Relaxed structures: Fe4Pd3Ni

Biaxial strain was applied to Fe4Pd3Ni in the (001) plane. Positive strain is tensile. The atoms and the rest of the lattice relaxed, so that the only stress is the imposed one.

Fe4Pd3Ni (I4/mmm), -1.6% biaxial strain in the (001) plane, spin-polarized, relaxed in PBEsol (VASP):
{"group": "I4/mmm", "cell": {"a": 3.64, "c": 14.989}, "sites": [["Fe", "8g", 0, 0.5, 0.1217], ["Ni", "2a", 0, 0, 0], ["Pd", "2b", 0, 0, 0.5], ["Pd", "4e", 0, 0, 0.2502]]}

Fe4Pd3Ni (I4/mmm), -0.8% biaxial strain in the (001) plane, spin-polarized, relaxed in PBEsol (VASP):
{"group": "I4/mmm", "cell": {"a": 3.67, "c": 14.864}, "sites": [["Fe", "8g", 0, 0.5, 0.1217], ["Ni", "2a", 0, 0, 0], ["Pd", "2b", 0, 0, 0.5], ["Pd", "4e", 0, 0, 0.2502]]}

Fe4Pd3Ni (I4/mmm), +0.8% biaxial strain in the (001) plane, spin-polarized, relaxed in PBEsol (VASP):
{"group": "I4/mmm", "cell": {"a": 3.729, "c": 14.622}, "sites": [["Fe", "8g", 0, 0.5, 0.1217], ["Ni", "2a", 0, 0, 0], ["Pd", "2b", 0, 0, 0.5], ["Pd", "4e", 0, 0, 0.2501]]}

Fe4Pd3Ni (I4/mmm), +1.6% biaxial strain in the (001) plane, spin-polarized, relaxed in PBEsol (VASP):
{"group": "I4/mmm", "cell": {"a": 3.759, "c": 14.506}, "sites": [["Fe", "8g", 0, 0.5, 0.1217], ["Ni", "2a", 0, 0, 0], ["Pd", "2b", 0, 0, 0.5], ["Pd", "4e", 0, 0, 0.2501]]}

Fe4Pd3Ni (I4/mmm), +1.6% biaxial strain in the (001) plane, other dimensions held, spin-polarized, relaxed in PBEsol (VASP):
{"group": "I4/mmm", "cell": {"a": 3.759, "c": 14.741}, "sites": [["Fe", "8g", 0, 0.5, 0.1217], ["Ni", "2a", 0, 0, 0], ["Pd", "2b", 0, 0, 0.5], ["Pd", "4e", 0, 0, 0.2502]]}
